Monoclinic Fe4Mn3SnO12 from first principles

The starting structure is that of Mn7PbO12 (Im-3), with the Mn on one of its sites replaced by Fe, and Pb replaced by Sn.

VASP relaxed the atoms and the lattice in PBE+U, with PBE PAW potentials (O, Mn_pv, Fe_pv, Sn_d), a 520 eV cutoff, Gaussian smearing of 0.05 eV, U = 3.9 eV on Mn d, U = 5.3 eV on Fe d and 4×4×4 k-points along the computed cell's own vectors. r2SCAN was run once at that geometry, with no U, from the same starting spins. The spins are collinear and spin–orbit coupling is left out, so no moment has an orbital part. An atom's moment is the part within a sphere round it, so the atoms' moments needn't add up to the cell's. In a test, such moments on V to Ni lay typically 0.2 to 0.4 μB from measured ordered moments. In a test, a search of spin orders like the one below ended with antiparallel spins for three in four known antiferromagnets, and with parallel ones for seven in eight ferromagnets.

Computing times, on virtual CPUs of a shared server
Method | k-points | Work | Runs | Total CPU time
PBE+U (VASP) | 4×4×4 | 1 cell of 20 atoms, relaxed | 8 | 2.6 h
r2SCAN (VASP) | 4×4×4 | 1 cell of 20 atoms, fixed geometry | 1 | 67 min
A total includes any relaxation, mostly from another method's geometry, and further runs for band edges, spin states, other properties or references, whose cells and meshes can differ.

A machine-learned potential finds that the relaxed structure, once disturbed, distorts and gains about 15 meV per atom or more. The relaxed crystal lies within 0.1 Å of the higher symmetry Im-3. In a test of crystals so near a higher symmetry, about one in twenty had stopped over 1 meV per atom short of its minimum. In a metal, r2SCAN tends to overstate moments. The PBE+U formation energy is against the pure elements, each relaxed by the same method but with no U on Mn or Fe. It includes the fitted corrections of Wang et al. (2021) that the Materials Project uses: −0.687 eV for each O, −1.668 eV for each Mn and −2.256 eV for each Fe. In a test on known compounds, such values lay typically 0.05 eV per atom from measured enthalpies, and over 0.18 in one case of ten. It doesn't show whether the crystal is stable against other compounds.

The crystal is monoclinic, C2/m (No. 12), with a = 10.653 Å, b = 7.564 Å, c = 7.510 Å, β = 134.8°. These and the sites are of the conventional cell, and the computed one has 20 atoms.

Element | Site | Position | Spin moment in PBE+U (μB) | Spin moment in r2SCAN (μB)
O | 4i | 0.8305, 0, 0.1353 | 0.07 | 0.10
O | 4i | 0.1757, 0, 0.4897 | −0.19 | −0.20
O | 8j | 0.3111, 0.1747, 0.3112 | 0.02 | 0.02
O | 8j | 0.4992, 0.1891, 0.1733 | −0.08 | −0.06
Mn | 2b | 0, 1/2, 0 | 3.88 | 3.73
Mn | 2c | 0, 0, 1/2 | 3.86 | 3.69
Mn | 2d | 0, 1/2, 1/2 | −3.90 | −3.76
Fe | 4e | 1/4, 1/4, 0 | 4.28 | 3.98
Fe | 4f | 1/4, 1/4, 1/2 | −4.27 | −4.04
Sn | 2a | 0, 0, 0 | −0.21 | −0.17

Property | Method and value
Net spin moment of the 20-atom cell | PBE+U gives 3.26 μB, r2SCAN gives 3.12 μB
Formation energy | PBE+U gives −1.730 eV/atom
Volume | PBE+U gives 10.73 Å³ per atom

In PBE+U the state given has antiparallel spins that don't cancel, and no gap or one of under 0.1 eV. Its spins started with sizes of 5 μB on Mn and 5 μB on Fe. The crystal was first relaxed from a start with parallel spins, and two other patterns of signs were then tried at that geometry. The lower lay 63 meV per atom of Fe or Mn below the first state, so it was relaxed in its turn and is the one given. The first had parallel spins, with a net moment of 31.00 μB for this cell. An order that wasn't tried may lie lower. The relaxation kept the symmetry of the atoms and their starting spins. Any distortions of under 0.02 Å were then averaged out. The crystal started in the space group Im-3 and ended in C2/m. That change may belong to this one state at 0 K, and need not be seen in a sample.